Relaxed structures: NiCdSn8

In NiCdSn8, every Sn atom was replaced by Ge, In, Pb or Bi. Each began in the structure of NiCdSn8, and the atoms and the lattice relaxed within its symmetry.

NiCdSn8 (C222), relaxed in PBEsol (VASP):
{"group": "C222", "cell": {"a": 6.545, "b": 11.37, "c": 6.558}, "sites": [["Cd", "2c", 0, 0.5, 0.5], ["Ni", "2a", 0, 0, 0], ["Sn", "8l", 0.1398, 0.1317, 0.6874], ["Sn", "8l", 0.1819, 0.3767, 0.1467]]}

NiCdSn8 (C222), relaxed in revPBE (SIESTA):
{"group": "C222", "cell": {"a": 6.765, "b": 11.661, "c": 6.805}, "sites": [["Cd", "2d", 0, 0, 0.5], ["Ni", "2b", 0, 0.5, 0], ["Sn", "8l", 0.1374, 0.3687, 0.3115], ["Sn", "8l", 0.1828, 0.1224, 0.8553]]}

NiCdGe8 (C222), relaxed in revPBE (SIESTA):
{"group": "C222", "cell": {"a": 6.238, "b": 10.238, "c": 6.257}, "sites": [["Cd", "2d", 0, 0, 0.5], ["Ge", "8l", 0.1215, 0.3599, 0.3153], ["Ge", "8l", 0.1787, 0.1259, 0.8668], ["Ni", "2b", 0, 0.5, 0]]}

NiCdIn8 (C222), relaxed in revPBE (SIESTA):
{"group": "C222", "cell": {"a": 6.93, "b": 11.351, "c": 6.733}, "sites": [["Cd", "2d", 0, 0, 0.5], ["In", "8l", 0.1205, 0.3603, 0.3073], ["In", "8l", 0.1831, 0.1202, 0.8602], ["Ni", "2b", 0, 0.5, 0]]}

NiCdPb8 (C222), relaxed in revPBE (SIESTA):
{"group": "C222", "cell": {"a": 7.093, "b": 12.211, "c": 7.185}, "sites": [["Cd", "2d", 0, 0, 0.5], ["Ni", "2b", 0, 0.5, 0], ["Pb", "8l", 0.1371, 0.3733, 0.307], ["Pb", "8l", 0.1812, 0.1178, 0.8523]]}

NiCdBi8 (C222), unstable to distortion according to a learned potential, relaxed in revPBE (SIESTA):
{"group": "C222", "cell": {"a": 6.878, "b": 12.941, "c": 7.035}, "sites": [["Bi", "8l", 0.1602, 0.1287, 0.6915], ["Bi", "8l", 0.198, 0.3716, 0.1467], ["Cd", "2c", 0, 0.5, 0.5], ["Ni", "2a", 0, 0, 0]]}

NiCdPb8 (C222), held on the lattice of NiCdSn8, relaxed in PBEsol (VASP):
{"group": "C222", "cell": {"a": 6.545, "b": 11.369, "c": 6.558}, "sites": [["Cd", "2c", 0, 0.5, 0.5], ["Ni", "2a", 0, 0, 0], ["Pb", "8l", 0.1414, 0.1313, 0.6879], ["Pb", "8l", 0.1759, 0.3764, 0.1549]]}

NiCdPb8 (C222), held on the lattice of NiCdSn8, relaxed in revPBE (SIESTA):
{"group": "C222", "cell": {"a": 6.765, "b": 11.665, "c": 6.801}, "sites": [["Cd", "2d", 0, 0, 0.5], ["Ni", "2b", 0, 0.5, 0], ["Pb", "8l", 0.1394, 0.3688, 0.3113], ["Pb", "8l", 0.1755, 0.1228, 0.8456]]}
